Relaxed structures: VSi

Films of VSi with (010) faces were cut to different thicknesses. Each has the bulk's composition, and bare surfaces. The in-plane lattice was held at the bulk's, and all atoms relaxed.

The (010) surface of VSi (Amm2), 6.0 Å film, relaxed in PBE (Quantum ESPRESSO):
8
Lattice="4.5521 0 0 0 3.8837 0 0 0 17.4854" pbc="T T F"
V 2.512 0 6.629
Si 3.997 1.942 6.56
Si 1.656 1.942 7.901
V 0.015 0 8.007
V 2.291 0 9.479
Si 3.932 1.942 9.584
V 0.236 0 10.856
Si 1.721 1.942 10.926

The (010) surface of VSi (Amm2), 7.5 Å film, relaxed in PBE (Quantum ESPRESSO):
10
Lattice="4.5521 0 0 0 3.8837 0 0 0 18.9806" pbc="T T F"
Si 3.994 1.942 6.534
V 2.524 0 6.645
Si 1.672 1.942 7.939
V 0.02 0 8
V 2.316 0 9.49
Si 3.99 1.942 9.49
V 0.02 0 10.98
Si 1.672 1.942 11.042
V 2.524 0 12.335
Si 3.994 1.942 12.446

The (010) surface of VSi (Amm2), 9.0 Å film, relaxed in PBE (Quantum ESPRESSO):
12
Lattice="4.5521 0 0 0 3.8837 0 0 0 20.4757" pbc="T T F"
Si 4.003 1.942 6.54
V 2.521 0 6.651
Si 1.666 1.942 7.922
V 0.021 0 8.012
V 2.353 0 9.487
Si 3.982 1.942 9.529
Si 1.706 1.942 10.947
V 0.077 0 10.989
V 2.297 0 12.464
Si 3.942 1.942 12.554
V 0.245 0 13.825
Si 1.727 1.942 13.935

The (010) surface of VSi (Amm2), 10.5 Å film, relaxed in PBE (Quantum ESPRESSO):
14
Lattice="4.5521 0 0 0 3.8837 0 0 0 21.9708" pbc="T T F"
Si 4.008 1.942 6.539
V 2.529 0 6.652
Si 1.671 1.942 7.929
V 0.023 0 8.015
V 2.34 0 9.494
Si 3.983 1.942 9.515
V 0.09 0 10.985
Si 1.708 1.942 10.985
V 2.34 0 12.477
Si 3.983 1.942 12.456
V 0.023 0 13.956
Si 1.671 1.942 14.041
V 2.529 0 15.319
Si 4.008 1.942 15.432
